Relaxed structures: NaAlSe2

Films of NaAlSe2 with (110) faces were cut to different thicknesses. Each has the bulk's composition, and bare surfaces. Indices refer to the conventional cell of the ordered crystal (I-42d). The in-plane lattice was held at the bulk's, and all atoms relaxed.

NaAlSe2 (I-42d), relaxed in LDA (CP2K):
{"group": "I-42d", "cell": {"a": 6.538, "c": 9.349}, "sites": [["Al", "4b", 0, 0, 0.5], ["Na", "4a", 0, 0, 0], ["Se", "8d", 0.1932, 0.75, 0.625]]}

The (110) surface of NaAlSe2 (I-42d), 4.7 Å film, relaxed in HSE06 (our DFT code):
8
Lattice="6.7513 0.186 0 0.1735 6.7517 0 0 0 15.9097" pbc="T T F"
Se 0.646 0.955 6.606
Na 3.377 0.418 6.784
Se 5.039 4.618 6.791
Al 6.345 2.867 7.932
Al 6.432 6.243 7.978
Se 4.952 1.242 9.118
Na 3.464 3.794 9.126
Se 0.733 4.33 9.303

The (110) surface of NaAlSe2 (I-42d), 4.7 Å film, relaxed in PBEsol (GPAW):
8
Lattice="6.6276 -0.0076 0 -0.0199 6.6276 0 0 0 15.9097" pbc="T T F"
Se 0.631 1.025 6.569
Se 4.811 4.347 6.747
Na 3.284 0.221 6.818
Al 6.161 2.675 7.942
Al 6.151 5.988 7.968
Na 3.274 3.535 9.092
Se 4.821 1.033 9.163
Se 0.621 4.338 9.341

The (110) surface of NaAlSe2 (I-42d), 4.7 Å film, relaxed in r2SCAN (our DFT code):
8
Lattice="6.6983 0.1051 0 0.0926 6.6985 0 0 0 15.9097" pbc="T T F"
Se 0.64 0.974 6.6
Na 3.363 0.358 6.738
Se 4.925 4.499 6.784
Al 6.259 2.779 7.931
Al 6.306 6.128 7.978
Se 4.879 1.15 9.126
Na 3.409 3.707 9.172
Se 0.686 4.323 9.309

The (110) surface of NaAlSe2 (I-42d), 7.0 Å film, relaxed in HSE06 (our DFT code):
12
Lattice="6.7513 0.186 0 0.1735 6.7517 0 0 0 18.256" pbc="T T F"
Na 4.452 0.126 6.437
Se 4.463 3.935 6.353
Se 0.607 1.019 7.052
Al 6.371 3.319 7.349
Se 0.74 4.418 8.963
Al 0 0 9.128
Na 3.474 3.48 9.128
Se 4.417 0.748 9.293
Al 3.307 6.377 10.907
Se 1.017 0.609 11.204
Na 0.118 4.452 11.819
Se 3.926 4.471 11.903

The (110) surface of NaAlSe2 (I-42d), 7.0 Å film, relaxed in PBEsol (GPAW):
12
Lattice="6.6276 -0.0076 0 -0.0199 6.6276 0 0 0 18.256" pbc="T T F"
Se 4.269 3.631 6.318
Na 4.386 6.598 6.377
Se 0.672 1.001 7.034
Al 6.174 3.042 7.362
Se 0.595 4.325 9.047
Al 0.03 0.03 9.128
Na 3.301 3.307 9.128
Se 4.324 0.604 9.209
Al 3.03 6.18 10.894
Se 1 0.674 11.222
Se 3.623 4.276 11.938
Na 6.59 4.398 11.879

The (110) surface of NaAlSe2 (I-42d), 7.0 Å film, relaxed in r2SCAN (our DFT code):
12
Lattice="6.6983 0.1051 0 0.0926 6.6985 0 0 0 18.256" pbc="T T F"
Se 4.378 3.818 6.341
Na 4.353 0.12 6.419
Se 0.626 1.015 7.044
Al 6.294 3.215 7.332
Se 0.679 4.381 8.978
Al 0.013 0.013 9.128
Na 3.396 3.402 9.128
Se 4.379 0.687 9.278
Al 3.203 6.3 10.924
Se 1.014 0.628 11.212
Na 0.112 4.354 11.837
Se 3.809 4.386 11.915

The (110) surface of NaAlSe2 (I-42d), 9.4 Å film, relaxed in HSE06 (our DFT code):
16
Lattice="6.7513 0.186 0 0.1735 6.7517 0 0 0 20.6022" pbc="T T F"
Se 4.506 3.975 6.248
Na 4.552 0.131 6.5
Se 0.639 1.115 7.178
Al 6.284 3.367 7.475
Na 3.147 3.48 8.747
Al 6.721 0.274 9.236
Se 0.54 4.469 9.16
Se 4.426 0.906 9.364
Se 1.05 0.813 11.238
Al 3.345 0.181 11.366
Se 3.915 4.562 11.442
Na 6.523 3.573 11.855
Al 2.908 3.274 13.127
Se 4.015 1.208 13.424
Na 1.177 0.038 14.102
Se 1.13 3.882 14.354

The (110) surface of NaAlSe2 (I-42d), 9.4 Å film, relaxed in PBEsol (GPAW) (doubtful: this method may have relaxed the cell to another structure than the given one):
16
Lattice="6.6276 -0.0076 0 -0.0199 6.6276 0 0 0 20.6022" pbc="T T F"
Se 4.346 3.673 6.291
Na 4.61 6.553 6.482
Se 0.748 1.207 7.244
Al 5.881 3.01 7.825
Na 2.672 3.218 8.527
Al 0.09 0.138 9.263
Se 4.471 0.967 9.311
Se 0.309 4.403 9.455
Se 3.623 4.399 11.147
Al 3.404 0.135 11.339
Se 1.157 0.971 11.291
Na 5.986 3.214 12.075
Al 2.567 3.014 12.777
Se 4.062 1.203 13.358
Na 1.296 6.557 14.12
Se 1.033 3.677 14.311

The (110) surface of NaAlSe2 (I-42d), 9.4 Å film, relaxed in r2SCAN (our DFT code):
16
Lattice="6.6983 0.1051 0 0.0926 6.6985 0 0 0 20.6022" pbc="T T F"
Se 4.422 3.858 6.248
Na 4.468 0.111 6.491
Se 0.683 1.136 7.18
Al 6.195 3.269 7.492
Na 3.015 3.333 8.72
Al 0.002 0.101 9.229
Se 0.475 4.436 9.199
Se 4.416 0.87 9.359
Se 1.066 0.818 11.243
Al 3.351 0.153 11.373
Se 3.825 4.489 11.403
Na 6.364 3.386 11.883
Al 2.846 3.216 13.111
Se 4.032 1.189 13.423
Na 1.118 0.058 14.111
Se 1.073 3.805 14.354

The (110) surface of NaAlSe2 (I-42d), 11.7 Å film, relaxed in HSE06 (our DFT code):
20
Lattice="6.7513 0.186 0 0.1735 6.7517 0 0 0 22.9485" pbc="T T F"
Se 4.498 3.921 6.305
Na 4.638 6.863 6.564
Se 0.631 0.996 7.122
Al 6.365 3.291 7.374
Na 3.399 3.558 8.97
Se 0.7 4.404 8.995
Al 0.211 6.751 9.219
Se 4.499 0.847 9.453
Se 1.1 0.628 11.255
Al 3.421 0.138 11.474
Na 6.671 3.394 11.474
Se 4.088 4.57 11.693
Se 4.128 1.218 13.496
Al 3.461 3.506 13.729
Se 1.114 3.991 13.954
Na 0.263 6.688 13.978
Al 6.568 3.088 15.574
Se 4.458 4.102 15.826
Na 3.392 1.182 16.385
Se 0.451 1.037 16.643

The (110) surface of NaAlSe2 (I-42d), 11.7 Å film, relaxed in PBEsol (GPAW):
20
Lattice="6.6276 -0.0076 0 -0.0199 6.6276 0 0 0 22.9485" pbc="T T F"
Se 4.319 3.585 6.273
Na 4.44 6.549 6.532
Se 0.731 0.964 7.122
Al 6.143 2.966 7.45
Na 3.167 3.366 8.919
Se 0.531 4.278 9.12
Al 0.124 0.003 9.23
Se 4.493 0.806 9.424
Se 1.123 0.613 11.304
Al 3.431 0.114 11.474
Na 6.254 2.942 11.474
Se 3.914 4.434 11.644
Se 4.121 1.177 13.525
Al 3.306 3.434 13.718
Se 0.953 3.856 13.828
Na 0.036 6.491 14.029
Al 6.278 2.831 15.498
Se 4.266 4.043 15.827
Na 3.237 1.142 16.417
Se 0.273 1.016 16.675

The (110) surface of NaAlSe2 (I-42d), 11.7 Å film, relaxed in r2SCAN (our DFT code):
20
Lattice="6.6983 0.1051 0 0.0926 6.6985 0 0 0 22.9485" pbc="T T F"
Se 4.413 3.806 6.298
Na 4.336 0.118 6.545
Se 0.648 0.992 7.101
Al 6.292 3.19 7.353
Na 3.332 3.477 8.976
Se 0.648 4.366 9.004
Al 0.048 0.005 9.202
Se 4.461 0.792 9.44
Se 1.088 0.621 11.254
Al 3.398 0.101 11.474
Na 6.554 3.263 11.474
Se 4.014 4.491 11.695
Se 4.086 1.166 13.508
Al 3.401 3.45 13.746
Se 1.062 3.953 13.945
Na 0.168 6.635 13.972
Al 6.481 3.002 15.595
Se 4.386 4.052 15.847
Na 3.412 1.039 16.403
Se 0.403 1.018 16.651
